Crystal record: Au3Cu5Sb8 (P-3m1)

Au3Cu5Sb8 was built from Au3Cu5Sn8 (P-3m1; itself made from SnCu by substitution) by replacing Sn by Sb.

GPAW relaxed the cell in PBEsol, with GPAW's PBE PAW data sets, plane waves to 550 eV, Gaussian smearing of 0.1 eV. A copy was also relaxed with the machine-learned potential SevenNet-0.

Computing times, on virtual CPUs of a shared server
Method | k-points | One run
PBEsol (GPAW) | 9×9×2 | 3.3 min on 8 CPUs
r2SCAN (VASP) | 9×9×2 | not given
SevenNet-0 | n/a | under 1 s on 1 CPU
One run is the wall time to compute the 16-atom cell from scratch, at fixed geometry with those k-points, plus any analysis of its bands, orbitals and charges, which differs between methods.

The density of states is a broadened average over interpolated bands, and can be 20% or more from the value at the Fermi level itself.

{"space_group": "P-3m1 (No. 164)", "abc_angstrom": [4.254, 4.254, 20.869], "angles": [90, 90, 120], "sites": [["Cu", "2c", 0, 0, 0.3729], ["Cu", "2c", 0, 0, 0.1182], ["Cu", "1a", 0, 0, 0], ["Sb", "2d", 0.6667, 0.3333, 0.3152], ["Sb", "2d", 0.3333, 0.6667, 0.1762], ["Sb", "2d", 0.6667, 0.3333, 0.0598], ["Sb", "2d", 0.3333, 0.6667, 0.4304], ["Au", "2c", 0, 0, 0.2455], ["Au", "1b", 0, 0, 0.5]]}

Property | PBEsol | SevenNet-0
Formation energy (eV/atom) | −0.032 | −0.012
Volume per atom (Å³) | 20.44 | 21.27
Bulk modulus (GPa) | n/a | 82
Density of states within 0.4 eV of E_F (states/eV per atom) | 0.43 | n/a

It has no band gap in PBEsol, and the states at the Fermi level are mainly Sb p and Cu d.

At 0 K, SevenNet-0 finds no imaginary vibration in a supercell of 64 atoms.